Relaxed structures: RhPbBi

Films of RhPbBi with (010) faces were cut to different thicknesses. Each has the bulk's composition, and bare surfaces. Indices refer to the conventional cell of the ordered crystal (Ima2). On the tetragonal axes of the simpler crystal in which Pb and Bi aren't told apart, (010) is of the type {100}. The in-plane lattice was held at the bulk's, and all atoms relaxed.

The (010) surface of RhPbBi (Ima2), 6.7 Å film, relaxed in PBEsol (Quantum ESPRESSO):
12
Lattice="6.7105 0 0 0 5.9218 0 0 0 18.5704" pbc="T T F"
Pb 0.025 4.441 6.512
Bi 3.331 1.48 6.614
Rh 1.679 2.979 8.047
Rh 1.679 5.904 8.047
Pb 6.048 1.48 8.312
Bi 4.014 4.441 8.298
Pb 2.693 1.48 10.258
Bi 0.659 4.441 10.272
Rh 5.034 2.979 10.523
Rh 5.034 5.904 10.523
Bi 6.687 1.48 11.957
Pb 3.38 4.441 12.059

The (010) surface of RhPbBi (Ima2), 10.1 Å film, relaxed in PBEsol (Quantum ESPRESSO):
18
Lattice="6.7105 0 0 0 5.9218 0 0 0 21.9219" pbc="T T F"
Pb 0.022 4.441 6.406
Bi 3.39 1.48 6.515
Rh 1.671 0.009 7.953
Rh 1.671 2.952 7.953
Pb 6.007 1.48 8.423
Bi 3.999 4.441 8.38
Pb 2.888 1.48 10.006
Bi 0.467 4.441 9.982
Rh 5.049 0 10.961
Rh 5.049 2.961 10.961
Bi 0.467 1.48 11.94
Pb 2.888 4.441 11.916
Bi 3.999 1.48 13.542
Pb 6.007 4.441 13.499
Rh 1.671 2.97 13.969
Rh 1.671 5.913 13.969
Bi 3.39 4.441 15.407
Pb 0.022 1.48 15.516

The (010) surface of RhPbBi (Ima2), 13.4 Å film, relaxed in PBEsol (Quantum ESPRESSO):
24
Lattice="6.7105 0 0 0 5.9218 0 0 0 25.2733" pbc="T T F"
Pb 0.024 4.441 6.403
Bi 3.39 1.48 6.491
Rh 1.691 0.003 7.938
Rh 1.691 2.957 7.938
Pb 6.016 1.48 8.443
Bi 4.02 4.441 8.414
Pb 2.889 1.48 9.966
Bi 0.47 4.441 9.957
Rh 5.025 2.967 10.958
Rh 5.025 5.916 10.958
Bi 0.503 1.48 11.996
Pb 2.809 4.441 12.019
Bi 3.858 1.48 13.277
Pb 6.164 4.441 13.254
Rh 1.669 2.967 14.315
Rh 1.669 5.916 14.315
Pb 6.245 1.48 15.307
Bi 3.825 4.441 15.316
Pb 2.66 1.48 16.83
Bi 0.665 4.441 16.859
Rh 5.046 0.003 17.336
Rh 5.046 2.957 17.336
Bi 0.035 1.48 18.782
Pb 3.379 4.441 18.87
